Sc5Ag4Cd (P4/mmm)

Sc5Ag4Cd was modelled from Sc5Ag4In (P4/mmm) by replacing In by Cd.

VASP relaxed the cell in r2SCAN, with PBE PAW potentials (Sc_sv, Ag, Cd), a 450 eV cutoff, Gaussian smearing of 0.1 eV. A copy was also relaxed with PBEsol (VASP), the machine-learned potential MACE-MPA-0 and r2SCAN-L (VASP).

Computing times, on virtual CPUs of a shared AMD EPYC server
Method | k-points | One run
r2SCAN (VASP) | 9×9×2 | not given
r2SCAN (GPAW) | 9×9×2 | 3.4 min on 8 CPUs
PBEsol (VASP) | 9×9×2 | not given
MS2 (VASP) | 9×9×2 | not given
r2SCAN-L (VASP) | 9×9×2 | not given
MACE-MPA-0 | n/a | under 1 s on 1 CPU
One run is the wall time to compute the 10-atom cell from scratch, at fixed geometry with those k-points, plus any analysis of its bands, orbitals and charges, which differs between methods.

r2SCAN-L is an orbital-free form of r2SCAN, which takes the density's Laplacian in place of the kinetic energy density. The density of states is a broadened average over interpolated bands, and can be 20% or more from the value at the Fermi level itself.

Property | r2SCAN | PBEsol | MACE-MPA-0 | r2SCAN-L
Formation energy (eV/atom) | −0.297 | −0.302 | −0.286 | −0.225
Volume per atom (Å³) | 20.38 | 19.74 | 20.80 | 20.46
Bulk modulus (GPa) | n/a | n/a | 70 | n/a
Density of states at E_F (states/eV per atom) | 0.75 | 0.90 | n/a | 0.86

It has no band gap in r2SCAN, and the states at the Fermi level are mainly Sc d. mBEEF in the program VASP has no result, as its relaxation didn't settle in 14 steps.

At 0 K, MACE-MPA-0 finds no imaginary vibration in a supercell of 40 atoms.

The crystal is tetragonal (P4/mmm). Its primitive cell in POSCAR format:
Sc5Ag4Cd
1.0
-3.4375 0 0
0 -3.4375 0
0 0 17.2451
Sc Ag Cd
5 4 1
Direct
0 0 0
0 0 0.1963
0 0 0.8037
0 0 0.3916
0 0 0.6084
0.5 0.5 0.0976
0.5 0.5 0.9024
0.5 0.5 0.2959
0.5 0.5 0.7041
0.5 0.5 0.5